Crystal record: Rh3Co7 (P3m1)

The starting structure is that of Co (P6_3/mmc), with 3/10 of the Co replaced by Rh in one ordered arrangement.

How was it computed?
VASP relaxed the cell in r2SCAN, with PBE PAW potentials (Co, Rh_pv), a 450 eV cutoff, Gaussian smearing of 0.1 eV. A copy was also relaxed with PBEsol (VASP) and the machine-learned potential SevenNet-l3i5.

Computing times, on virtual CPUs of a shared Intel Xeon server
Method | k-points | One run
r2SCAN (VASP) | 13×13×2 | 6 min on 16 CPUs
PBEsol (VASP) | 13×13×2 | 3.6 min on 6 CPUs
SevenNet-l3i5 | n/a | 1 s on 1 CPU
One run is the wall time to compute the 10-atom cell from scratch, at fixed geometry with those k-points, plus any analysis of its bands, orbitals and charges, which differs between methods.

r2SCAN tends to overstate a metal's moments. The density of states is a broadened average over interpolated bands, and can be 20% or more from the value at the Fermi level itself. The spins were started parallel, and another order may lie lower. The k-mesh alone can make changes of about 3% in the density of states, so its trend here is hardly resolved.

What does the calculation predict?
Property | r2SCAN | PBEsol | SevenNet-l3i5
Formation energy (eV/atom) | 0.043 | 0.073 | 0.053
Bulk modulus (GPa) | n/a | n/a | 189
Density of states within 0.4 eV of E_F (states/eV per atom) | 0.93 | 1.17 | n/a

What is known of its stability?
At 0 K, SevenNet-l3i5 finds no imaginary vibration at the zone centre. In r2SCAN it is unstable against its elements.

Where are the atoms?
The crystal is trigonal (P3m1). Its primitive cell in POSCAR format:
Rh3Co7
1.0
2.5881 0 0
-1.2941 2.2414 0
0 0 20.4859
Co Rh
7 3
Direct
0.6667 0.3333 0.1617
0.3333 0.6667 0.2546
0.6667 0.3333 0.3529
0.3333 0.6667 0.4458
0.6667 0.3333 0.5437
0.3333 0.6667 0.6369
0.6667 0.3333 0.9545
0.3333 0.6667 0.0574
0.6667 0.3333 0.7394
0.3333 0.6667 0.853